Relaxed structures: Y3Au7Ga4

One point defect at a time was put into Y3Au7Ga4: Y vacancy (site 1 of 2); Y vacancy (site 2 of 2); Au vacancy (next to 6 Au, 2 Ga and 4 Y). The perfect cell has 28 atoms. Its lattice was held, and the atoms relaxed.

Y3Au7Ga4 (P-1), relaxed in r2SCAN:
{"group": "P-1", "cell": {"a": 4.349, "b": 8.391, "c": 8.488, "alpha": 67.36, "beta": 75.16, "gamma": 74.98}, "sites": [["Au", "1g", 0, 0.5, 0.5], ["Au", "2i", 0.1403, 0.1208, 0.5981], ["Au", "2i", 0.3148, 0.3239, 0.0459], ["Au", "2i", 0.5, 0.7299, 0.2705], ["Ga", "2i", 0.1251, 0.5917, 0.158], ["Ga", "2i", 0.3245, 0.0456, 0.3057], ["Y", "1a", 0, 0, 0], ["Y", "2i", 0.3182, 0.688, 0.6758]]}

Y3Au7Ga4 (P-1), relaxed in PBEsol:
{"group": "P-1", "cell": {"a": 4.321, "b": 8.307, "c": 8.44, "alpha": 104.86, "beta": 104.83, "gamma": 105.08}, "sites": [["Au", "1h", 0.5, 0.5, 0.5], ["Au", "2i", 0.2261, 0.7262, 0.7256], ["Au", "2i", 0.2627, 0.1229, 0.403], ["Au", "2i", 0.359, 0.6741, 0.0432], ["Ga", "2i", 0.2835, 0.4088, 0.1586], ["Ga", "2i", 0.3706, 0.0461, 0.6948], ["Y", "1a", 0, 0, 0], ["Y", "2i", 0.0067, 0.6893, 0.3241]]}

A neutral Y vacancy (site 1 of 2) in Y3Au7Ga4 (P-1), 28-atom cell, relaxed in r2SCAN:
{"group": "P-1", "cell": {"a": 8.391, "b": 8.488, "c": 8.698, "alpha": 104.84, "beta": 105.02, "gamma": 104.61}, "sites": [["Au", "2i", 0.1203, 0.4028, 0.6308], ["Au", "2i", 0.1224, 0.3936, 0.1306], ["Au", "2i", 0.2698, 0.2681, 0.3882], ["Au", "2i", 0.2755, 0.2728, 0.8835], ["Au", "2i", 0.3251, 0.9493, 0.3247], ["Au", "2i", 0.3395, 0.9546, 0.8185], ["Au", "2i", 0.4975, 0.4939, 0.2483], ["Ga", "2i", 0.0421, 0.6945, 0.182], ["Ga", "2i", 0.0489, 0.7012, 0.688], ["Ga", "2i", 0.3799, 0.15, 0.1333], ["Ga", "2i", 0.4098, 0.1643, 0.643], ["Y", "1b", 0, 0, 0.5], ["Y", "2i", 0.3124, 0.6767, 0.9952], ["Y", "2i", 0.3128, 0.6709, 0.4983]]}

A neutral Y vacancy (site 1 of 2) in Y3Au7Ga4 (P-1), 28-atom cell, relaxed in PBEsol:
{"group": "P-1", "cell": {"a": 8.307, "b": 8.44, "c": 8.643, "alpha": 104.83, "beta": 105.08, "gamma": 104.86}, "sites": [["Au", "2i", 0.1208, 0.4034, 0.6307], ["Au", "2i", 0.1245, 0.3953, 0.1314], ["Au", "2i", 0.2734, 0.2729, 0.3911], ["Au", "2i", 0.278, 0.2761, 0.8842], ["Au", "2i", 0.3283, 0.9532, 0.326], ["Au", "2i", 0.3451, 0.9576, 0.8215], ["Au", "2i", 0.4986, 0.4939, 0.2487], ["Ga", "2i", 0.044, 0.6948, 0.1824], ["Ga", "2i", 0.0507, 0.7033, 0.6897], ["Ga", "2i", 0.375, 0.1495, 0.1318], ["Ga", "2i", 0.4101, 0.1646, 0.6434], ["Y", "1b", 0, 0, 0.5], ["Y", "2i", 0.312, 0.6719, 0.4985], ["Y", "2i", 0.312, 0.6756, 0.9946]]}

A neutral Y vacancy (site 2 of 2) in Y3Au7Ga4 (P-1), 28-atom cell, relaxed in r2SCAN:
27
Lattice="8.1038 -2.1744 -0.0475 2.845 2.1744 7.6956 0 -8.6978 0" pbc="T T T"
Y 0.023 -8.576 -0.001
Au 2.661 -6.461 0.298
Au 2.935 -2.174 0.359
Ga 4.989 -6.793 1.333
Ga 5.255 -2.061 1.307
Au 6.765 -4.305 1.881
Au 6.709 -8.669 2.089
Ga 1.365 -2.069 2.328
Ga 1.309 -6.573 2.379
Y 3.492 -4.353 2.449
Au 8.34 -6.476 2.976
Au 8.251 -2.167 3.055
Au 5.549 -6.496 3.838
Au 5.503 -2.244 3.862
Au 2.738 -6.592 4.558
Au 2.753 -2.126 4.586
Y 7.491 -8.693 5.149
Y 7.476 -4.364 5.105
Ga 9.764 -6.529 5.186
Ga 9.652 -2.188 5.293
Au 4.28 -4.397 5.531
Au 4.103 0.043 5.881
Ga 5.591 -2.141 6.449
Ga 5.757 -6.52 6.476
Au 8.327 -6.56 7.263
Au 8.046 -2.317 7.329
Y 10.723 -4.315 7.64

A neutral Y vacancy (site 2 of 2) in Y3Au7Ga4 (P-1), 28-atom cell, relaxed in PBEsol:
27
Lattice="8.0208 -2.1606 -0.0195 2.8421 2.1606 7.6474 0 -8.6426 0" pbc="T T T"
Au 2.692 -6.415 0.301
Au 2.804 -2.177 0.34
Ga 5.016 -6.664 1.329
Ga 5.132 -2.025 1.311
Au 6.634 -4.334 1.99
Au 6.635 -8.616 2.1
Ga 1.309 -6.574 2.347
Ga 1.32 -2.061 2.336
Y 3.434 -4.317 2.451
Au 8.259 -6.469 3.01
Au 8.115 -2.161 3.064
Au 5.428 -2.218 3.849
Au 5.514 -6.447 3.853
Au 2.752 -6.533 4.509
Au 2.728 -2.126 4.56
Y 7.438 -8.629 5.136
Y 7.442 -4.331 5.117
Ga 9.679 -6.496 5.208
Ga 9.594 -2.159 5.252
Au 4.265 -4.36 5.522
Au 4.191 0.025 5.66
Ga 5.618 -2.135 6.421
Ga 5.71 -6.475 6.48
Au 8.24 -6.489 7.262
Au 8.053 -2.191 7.313
Y 10.715 -4.297 7.622
Y 10.817 -0.002 7.607
